Relaxed structures: Ta2NbWRu2

One point defect at a time was put into Ta2NbWRu2: Nb-on-Ru antisite; Ta vacancy. The perfect cell has 24 atoms. Its lattice was held, and the atoms relaxed.

Ta2NbWRu2 (Cmmm), relaxed in r2SCAN+SOC:
{"group": "Cmmm", "cell": {"a": 4.465, "b": 13.563, "c": 3.184}, "sites": [["Nb", "2c", 0, 0.5, 0.5], ["Ru", "4i", 0, 0.3294, 0], ["Ta", "4j", 0, 0.1651, 0.5], ["W", "2a", 0, 0, 0]]}

A neutral Nb-on-Ru antisite in Ta2NbWRu2 (Cmmm), 24-atom cell, relaxed in r2SCAN:
24
Lattice="-4.46 6.3699 0.2539 4.46 6.3699 -0.2539 -2.6153 3.1849 -6.6399" pbc="T T T"
W -2.615 3.185 -6.637
W -2.594 6.366 -6.622
W -2.634 12.743 -6.62
Ta 1.972 7.964 -4.642
Ru -0.254 6.37 -4.464
Ru -0.283 9.553 -4.495
Ta -2.486 4.775 -4.388
Ta -2.486 7.964 -4.398
Ta -2.489 11.145 -4.397
Ru -4.715 6.37 -4.219
Ru -4.689 9.556 -4.244
Ru 2.102 6.345 -2.426
Ta -0.119 4.779 -2.25
Ru -2.364 6.395 -2.172
Ta -0.137 7.96 -2.249
Ru -2.361 9.555 -2.173
Ta -0.137 11.149 -2.244
Nb -2.359 3.185 -2.145
Ta -4.579 7.961 -1.991
Nb 2.228 4.777 -0.127
Nb 2.228 7.958 -0.127
W 0 6.37 -0.007
Nb -2.228 4.782 0.126
Nb -2.228 7.962 0.127

A neutral Nb-on-Ru antisite in Ta2NbWRu2 (Cmmm), 24-atom cell, relaxed in PBEsol:
24
Lattice="-4.4299 6.348 0.2522 4.4299 6.348 -0.2522 -2.5976 3.174 -6.595" pbc="T T T"
Nb -0.385 7.935 -6.72
W -2.598 3.174 -6.593
W -2.578 6.344 -6.577
W -2.615 12.7 -6.575
Nb -4.81 11.109 -6.468
Ta 1.959 7.938 -4.611
Ru -0.279 9.521 -4.465
Ta -2.469 4.758 -4.359
Ru -0.253 6.348 -4.435
Ta -2.469 7.937 -4.367
Ta -2.472 11.107 -4.367
Ru -4.683 6.348 -4.192
Ru -4.659 9.523 -4.216
Ru 2.088 6.326 -2.408
Ta -0.118 4.763 -2.235
Ru -2.347 6.37 -2.156
Ta -0.136 7.933 -2.234
Ru -2.345 9.522 -2.157
Ta -0.136 11.111 -2.23
Nb -2.343 3.174 -2.129
Ta -4.548 7.933 -1.979
Nb 2.213 7.931 -0.126
W 0 6.348 -0.007
Nb -2.213 4.765 0.126

A neutral Nb-on-Ru antisite in Ta2NbWRu2 (Cmmm), 24-atom cell, relaxed in r2SCAN+SOC:
24
Lattice="-4.4573 6.3689 0.2538 4.4573 6.3689 -0.2538 -2.6141 3.1845 -6.6434" pbc="T T T"
W -2.614 3.184 -6.641
W -2.594 6.365 -6.626
W -2.632 12.742 -6.624
Ta 1.971 7.963 -4.642
Ru -0.254 6.369 -4.467
Ru -0.283 9.552 -4.496
Ta -2.485 4.775 -4.388
Ta -2.485 7.963 -4.398
Ta -2.488 11.144 -4.398
Ru -4.712 6.369 -4.222
Ru -4.686 9.555 -4.246
Ru 2.1 6.345 -2.428
Ta -0.119 4.779 -2.253
Ta -0.138 7.959 -2.252
Ru -2.362 6.393 -2.174
Ru -2.36 9.553 -2.175
Ta -0.138 11.148 -2.247
Nb -2.358 3.184 -2.145
Ta -4.576 7.959 -1.995
Nb 2.226 4.777 -0.127
Nb 2.227 7.957 -0.127
W 0 6.369 -0.007
Nb -2.227 4.781 0.126
Nb -2.226 7.961 0.127

A neutral Ta vacancy in Ta2NbWRu2 (Cmmm), 24-atom cell, relaxed in r2SCAN:
23
Lattice="-4.46 6.3699 0.2539 4.46 6.3699 -0.2539 -2.6153 3.1849 -6.6399" pbc="T T T"
W 1.843 9.555 -6.888
Nb -0.384 11.147 -6.745
W -2.621 6.362 -6.631
W -2.609 9.563 -6.632
W -2.613 12.739 -6.634
Nb -4.845 11.147 -6.511
Ta 1.973 7.962 -4.641
Ru -0.254 6.394 -4.489
Ru -0.251 9.572 -4.488
Ru -0.26 12.723 -4.487
Ta -2.488 7.962 -4.402
Ta -2.397 4.782 -4.322
Ta -2.569 11.142 -4.313
Ru -4.717 9.531 -4.235
Ru 2.123 6.39 -2.427
Ru 2.075 9.534 -2.424
Ta -0.129 11.147 -2.272
Ru -2.391 6.391 -2.171
Ta -0.124 7.922 -2.247
Ru -2.331 9.533 -2.175
Ta -4.592 8.003 -1.992
Nb 2.202 4.769 -0.179
Nb -2.208 4.786 0.072

A neutral Ta vacancy in Ta2NbWRu2 (Cmmm), 24-atom cell, relaxed in PBEsol:
23
Lattice="-4.4299 6.348 0.2522 4.4299 6.348 -0.2522 -2.5976 3.174 -6.595" pbc="T T T"
W 1.831 9.523 -6.84
Nb -0.382 11.109 -6.705
W -2.596 12.695 -6.588
Nb -4.812 11.109 -6.467
Ta 1.96 7.935 -4.605
Ru -0.254 6.367 -4.453
Ru -0.251 9.542 -4.459
Ru -0.257 12.676 -4.459
Ta -2.471 7.935 -4.371
Ta -2.384 4.766 -4.296
Ta -2.549 11.104 -4.287
Ru -4.683 9.503 -4.201
Ru 2.099 6.361 -2.407
Ru 2.071 9.509 -2.405
Ta -0.128 11.109 -2.255
Ru -2.365 6.363 -2.154
Ta -0.124 7.902 -2.235
Ru -2.325 9.507 -2.156
Ta -4.56 7.967 -1.983
Nb 2.189 4.752 -0.174
W -0.005 3.17 0
W 0.005 6.352 0
Nb -2.194 4.77 0.076

A neutral Ta vacancy in Ta2NbWRu2 (Cmmm), 24-atom cell, relaxed in r2SCAN+SOC:
23
Lattice="-4.4573 6.3689 0.2538 4.4573 6.3689 -0.2538 -2.6141 3.1845 -6.6434" pbc="T T T"
W 1.841 9.554 -6.891
Nb -0.384 11.146 -6.75
W -2.619 6.361 -6.636
W -2.608 9.561 -6.636
W -2.612 12.737 -6.638
Nb -4.843 11.146 -6.514
Ta 1.972 7.961 -4.639
Ru -0.254 6.393 -4.491
Ru -0.252 9.571 -4.49
Ru -0.259 12.721 -4.489
Ta -2.486 7.961 -4.401
Ta -2.397 4.782 -4.324
Ta -2.567 11.141 -4.314
Ru -4.715 9.53 -4.237
Ru 2.121 6.389 -2.428
Ru 2.074 9.533 -2.425
Ta -0.125 7.923 -2.251
Ta -0.13 11.146 -2.275
Ru -2.389 6.391 -2.173
Ru -2.33 9.532 -2.176
Ta -4.589 8 -1.997
Nb 2.202 4.768 -0.177
Nb -2.208 4.786 0.074
